Tetragonal Cu2CdSiO4 from first principles

Cu2CdSiO4 was derived from Cu2ZnSnO4 (P4mm; itself made from SnO by substitution) by replacing Zn by Cd, then replacing Sn by Si.

Method
Our DFT code relaxed the cell in rVV10, with our DFT code's soft PAW datasets, plane waves to 420 eV, Gaussian smearing of 0.1 eV. That geometry also served for PBE+U (VASP; U = 5.2 eV on Cu d).

Computing times, on virtual CPUs of a shared Intel Xeon (Granite Rapids) server
Method | k-points | One run
rVV10 (our DFT code) | 10×10×5 | 59 s on 1 CPU
PBE+U (VASP) | 10×10×5 | not given
One run is the wall time to compute the 8-atom cell from scratch, at fixed geometry with those k-points, plus any analysis of its bands, orbitals and charges, which differs between methods.

An atom moved by 0.9 Å as the cell relaxed, so its bonds may not be those that it was built with. A machine-learned potential finds that this structure, once disturbed, distorts and gains at least 546 meV per atom. The density of states is a broadened average over interpolated bands, and can be 20% or more from the value at the Fermi level itself. The geometry comes from the rVV10 functional, which tends to make lattice constants too large, by up to about 3%.

Structure
{"space_group": "P4mm (No. 99)", "abc_angstrom": [3.719, 3.719, 6.597], "angles": [90, 90, 90], "sites": [["O", "2c", 0, 0.5, 0.0584], ["O", "2c", 0, 0.5, 0.575], ["Cu", "1a", 0, 0, 0.1334], ["Cu", "1b", 0.5, 0.5, 0.2677], ["Cd", "1b", 0.5, 0.5, 0.8255], ["Si", "1a", 0, 0, 0.5066]]}

Properties
Formation energy (eV/atom): rVV10 gives −0.818
Volume per atom (Å³): rVV10 gives 11.41
Density of states at E_F (states/eV per atom): rVV10 gives 0.50, PBE+U gives 0.42

It has no band gap in rVV10, and the states at the Fermi level are mainly O p and Cu d.